Relaxed structures: MgMnBi2S4Cl2

Films of MgMnBi2S4Cl2 with (010) faces were cut to different thicknesses. Each has the bulk's composition, and bare surfaces. Indices refer to the conventional cell of the ordered crystal (C2/m). The in-plane lattice was held at the bulk's, and all atoms relaxed.

MgMnBi2S4Cl2 (C2/m), spin-polarized, not the ground state, relaxed in PBEsol:
{"group": "C2/m", "cell": {"a": 12.259, "b": 3.827, "c": 9.302, "beta": 90.29}, "sites": [["Bi", "4i", 0.2225, 0.5, 0.7046], ["Cl", "4i", 0.1308, 0.5, 0.0607], ["Mg", "2a", 0, 0, 0], ["Mn", "2c", 0, 0, 0.5], ["S", "4i", 0.0719, 0, 0.7447], ["S", "4i", 0.1356, 0.5, 0.4464]]}

The (010) surface of MgMnBi2S4Cl2 (C2/m), 3.8 Å film, spin-polarized, not the ground state, relaxed in HSE06:
20
Lattice="9.5203 0.0384 0 -0.0153 12.6138 0 0 0 14.9134" pbc="T T F"
S 4.414 2.24 5.989
S 5.091 10.413 5.989
Cl 0.53 2.031 6.113
Cl 8.975 10.621 6.113
S 2.472 5.684 6.942
S 7.033 6.968 6.942
Mn 4.76 0.019 7.042
Mg 0 0 7.088
Bi 6.689 3.021 7.165
Bi 2.816 9.631 7.165
Bi 2.824 3.324 7.749
Bi 6.681 9.328 7.749
Mg -0.008 6.307 7.826
Mn 4.753 6.326 7.872
S 7.041 0.661 7.971
S 2.464 11.991 7.971
Cl 8.983 4.314 8.801
Cl 0.522 8.338 8.801
S 5.099 4.106 8.924
S 4.406 8.547 8.924

The (010) surface of MgMnBi2S4Cl2 (C2/m), 3.8 Å film, spin-polarized, not the ground state, relaxed in PBEsol:
20
Lattice="9.3029 0.001 0 -0.063 12.2591 0 0 0 14.9134" pbc="T T F"
S 4.316 2.107 5.975
S 4.924 10.153 5.975
Cl 0.462 2.036 6.081
Cl 8.778 10.224 6.081
S 2.392 5.58 6.89
S 6.848 6.68 6.89
Mg 0 0 7.134
Mn 4.651 0.001 7.085
Bi 6.575 2.941 7.204
Bi 2.665 9.319 7.204
Bi 2.696 3.19 7.71
Bi 6.544 9.071 7.71
Mg -0.031 6.13 7.779
Mn 4.62 6.13 7.829
S 6.88 0.55 8.023
S 2.36 11.71 8.023
Cl 8.809 4.095 8.832
Cl 0.431 8.165 8.832
S 4.956 4.024 8.939
S 4.284 8.237 8.939

The (010) surface of MgMnBi2S4Cl2 (C2/m), 3.8 Å film, spin-polarized, not the ground state, relaxed in r2SCAN:
20
Lattice="9.4675 0.0226 0 -0.0357 12.5185 0 0 0 14.9134" pbc="T T F"
S 4.376 2.188 5.987
S 5.055 10.353 5.987
Cl 0.514 2.031 6.103
Cl 8.918 10.51 6.103
S 2.44 5.654 6.921
S 6.992 6.887 6.921
Mg 0 0 7.115
Mn 4.734 0.011 7.066
Bi 6.668 3 7.165
Bi 2.763 9.541 7.165
Bi 2.781 3.282 7.749
Bi 6.651 9.259 7.749
Mg -0.018 6.259 7.798
Mn 4.716 6.271 7.847
S 7.009 0.628 7.993
S 2.422 11.914 7.993
Cl 8.936 4.251 8.81
Cl 0.496 8.29 8.81
S 5.073 4.094 8.926
S 4.358 8.447 8.926

The (010) surface of MgMnBi2S4Cl2 (C2/m), 5.7 Å film, spin-polarized, not the ground state, relaxed in HSE06:
30
Lattice="9.5203 0.0384 0 -0.0153 12.6138 0 0 0 16.8268" pbc="T T F"
S 2.463 5.529 6.434
S 7.042 7.123 6.434
S 4.031 1.714 6.525
S 5.474 10.938 6.525
Bi 6.218 2.73 6.559
Bi 3.287 9.922 6.559
Cl 0.721 1.661 6.738
Cl 8.784 10.991 6.738
Mg -0.008 6.307 6.827
Mn 4.753 6.326 6.758
Mg 0 0 8.413
Mn 4.76 0.019 8.413
S 7.065 1.168 8.413
Bi 2.472 3.497 8.413
S 5.199 4.43 8.413
Cl 9.056 4.603 8.413
Cl 0.449 8.05 8.413
S 4.306 8.223 8.413
Bi 7.033 9.155 8.413
S 2.441 11.484 8.413
Mg -0.008 6.307 9.999
Cl 0.721 1.661 10.089
Mn 4.753 6.326 10.069
Cl 8.784 10.991 10.089
S 4.031 1.714 10.302
Bi 6.218 2.73 10.268
Bi 3.287 9.922 10.268
S 5.474 10.938 10.302
S 2.463 5.529 10.393
S 7.042 7.123 10.393

The (010) surface of MgMnBi2S4Cl2 (C2/m), 5.7 Å film, spin-polarized, not the ground state, relaxed in PBEsol:
30
Lattice="9.3029 0.001 0 -0.063 12.2591 0 0 0 16.8268" pbc="T T F"
S 2.431 5.391 6.39
S 6.809 6.869 6.39
Bi 6.05 2.736 6.505
Bi 3.19 9.524 6.505
S 3.904 1.484 6.701
Cl 0.693 1.648 6.724
Mn 4.62 6.13 6.74
Cl 8.547 10.612 6.724
S 5.336 10.776 6.701
Mg -0.031 6.13 6.814
Mg 0 0 8.413
Mn 4.651 0.001 8.413
S 6.921 1.233 8.413
Bi 2.402 3.33 8.413
S 5.09 4.387 8.413
Cl 8.78 4.406 8.413
Cl 0.46 7.854 8.413
S 4.15 7.874 8.413
Bi 6.838 8.93 8.413
S 2.319 11.027 8.413
Mg -0.031 6.13 10.013
S 3.904 1.484 10.126
Cl 0.693 1.648 10.103
Mn 4.62 6.13 10.087
Cl 8.547 10.612 10.103
S 5.336 10.776 10.126
Bi 6.05 2.736 10.322
Bi 3.19 9.524 10.322
S 2.431 5.391 10.437
S 6.809 6.869 10.437

The (010) surface of MgMnBi2S4Cl2 (C2/m), 5.7 Å film, spin-polarized, not the ground state, relaxed in r2SCAN:
30
Lattice="9.4675 0.0226 0 -0.0357 12.5185 0 0 0 16.8268" pbc="T T F"
S 2.459 5.503 6.408
S 6.973 7.038 6.408
S 4.012 1.686 6.535
Bi 6.211 2.724 6.544
Bi 3.221 9.817 6.544
S 5.42 10.855 6.535
Cl 0.711 1.662 6.728
Cl 8.721 10.879 6.728
Mg -0.018 6.259 6.817
Mn 4.716 6.271 6.759
Mg 0 0 8.413
Mn 4.734 0.011 8.413
S 7.038 1.139 8.413
Bi 2.472 3.428 8.413
S 5.197 4.429 8.413
Cl 8.979 4.545 8.413
Cl 0.453 7.996 8.413
S 4.234 8.112 8.413
Bi 6.96 9.113 8.413
S 2.394 11.402 8.413
Mg -0.018 6.259 10.009
Cl 0.711 1.662 10.099
Mn 4.716 6.271 10.068
Cl 8.721 10.879 10.099
S 4.012 1.686 10.292
Bi 6.211 2.724 10.282
Bi 3.221 9.817 10.282
S 5.42 10.855 10.292
S 2.459 5.503 10.419
S 6.973 7.038 10.419

The (010) surface of MgMnBi2S4Cl2 (C2/m), 7.7 Å film, spin-polarized, not the ground state, relaxed in HSE06:
40
Lattice="9.5203 0.0384 0 -0.0153 12.6138 0 0 0 18.7403" pbc="T T F"
S 4.251 1.884 6.213
S 2.399 5.524 6.209
S 7.106 7.129 6.209
S 5.254 10.768 6.213
Cl 0.62 1.758 6.65
Cl 8.885 10.894 6.65
Bi 6.552 2.828 6.81
Mn 4.753 6.326 6.845
Bi 2.953 9.825 6.81
Mg -0.008 6.307 6.987
Mn 4.76 0.019 7.812
Bi 2.746 3.523 7.78
Bi 6.759 9.129 7.78
Mg 0 0 8.185
S 5.255 4.466 8.331
S 4.25 8.186 8.331
S 6.961 0.999 8.502
Cl 8.956 4.698 8.548
Cl 0.549 7.954 8.548
S 2.544 11.653 8.502
Cl 0.557 1.647 10.192
S 2.552 5.346 10.238
S 6.953 7.306 10.238
Cl 8.948 11.005 10.192
S 4.257 1.879 10.409
S 5.248 10.773 10.409
Mg -0.008 6.307 10.555
Mn 4.753 6.326 10.928
Bi 6.767 2.822 10.96
Bi 2.738 9.83 10.96
Mg 0 0 11.753
Mn 4.76 0.019 11.896
Bi 2.961 3.518 11.93
Bi 6.544 9.134 11.93
Cl 8.893 4.587 12.09
Cl 0.612 8.065 12.09
S 7.113 0.822 12.532
S 5.262 4.462 12.528
S 4.243 8.191 12.528
S 2.392 11.831 12.532

The (010) surface of MgMnBi2S4Cl2 (C2/m), 7.7 Å film, spin-polarized, not the ground state, relaxed in PBEsol:
40
Lattice="9.3029 0.001 0 -0.063 12.2591 0 0 0 18.7403" pbc="T T F"
S 2.363 5.42 6.236
S 6.877 6.841 6.236
S 4.151 1.779 6.282
S 5.088 10.481 6.282
Cl 0.557 1.761 6.613
Cl 8.683 10.499 6.613
Bi 6.447 2.787 6.871
Mn 4.62 6.13 6.937
Bi 2.793 9.474 6.871
Mg -0.031 6.13 6.98
Bi 2.633 3.399 7.846
Bi 6.607 8.861 7.846
Mn 4.651 0.001 7.878
Mg 0 0 8.182
S 6.83 0.894 8.532
S 5.139 4.382 8.454
S 4.101 7.878 8.454
S 2.41 11.366 8.532
Cl 8.731 4.472 8.567
Cl 0.509 7.789 8.567
Cl 0.541 1.659 10.173
S 2.442 5.236 10.209
S 6.798 7.024 10.209
Cl 8.699 10.601 10.173
S 4.133 1.749 10.286
S 5.107 10.512 10.286
Mg -0.031 6.13 10.559
Bi 6.639 2.732 10.894
Mn 4.62 6.13 10.863
Bi 2.601 9.528 10.894
Mg 0 0 11.76
Mn 4.651 0.001 11.803
Bi 2.824 3.344 11.87
Bi 6.415 8.916 11.87
Cl 8.715 4.37 12.127
Cl 0.525 7.89 12.127
S 6.909 0.711 12.504
S 5.12 4.351 12.458
S 4.12 7.909 12.458
S 2.331 11.549 12.504

The (010) surface of MgMnBi2S4Cl2 (C2/m), 7.7 Å film, spin-polarized, not the ground state, relaxed in r2SCAN:
40
Lattice="9.4675 0.0226 0 -0.0357 12.5185 0 0 0 18.7403" pbc="T T F"
S 4.215 1.841 6.228
S 2.38 5.499 6.209
S 7.051 7.042 6.209
S 5.217 10.7 6.228
Cl 0.595 1.761 6.627
Cl 8.837 10.78 6.627
Bi 6.526 2.81 6.807
Bi 2.905 9.731 6.807
Mn 4.716 6.271 6.857
Mg -0.018 6.259 6.98
Mn 4.734 0.011 7.84
Bi 2.703 3.485 7.796
Bi 6.729 9.056 7.796
Mg 0 0 8.184
S 5.232 4.449 8.354
S 4.2 8.092 8.354
S 6.94 0.958 8.495
S 2.491 11.583 8.495
Cl 8.896 4.628 8.554
Cl 0.536 7.913 8.554
Cl 0.554 1.654 10.187
S 2.509 5.324 10.246
S 6.923 7.217 10.246
Cl 8.878 10.887 10.187
S 4.218 1.833 10.386
S 5.214 10.709 10.386
Mg -0.018 6.259 10.557
Bi 6.747 2.797 10.945
Mn 4.716 6.271 10.9
Bi 2.685 9.744 10.945
Mg 0 0 11.76
Mn 4.734 0.011 11.883
Bi 2.923 3.472 11.933
Bi 6.509 9.069 11.933
Cl 8.855 4.521 12.113
Cl 0.577 8.02 12.113
S 7.069 0.782 12.531
S 5.235 4.441 12.512
S 4.197 8.1 12.512
S 2.363 11.759 12.531
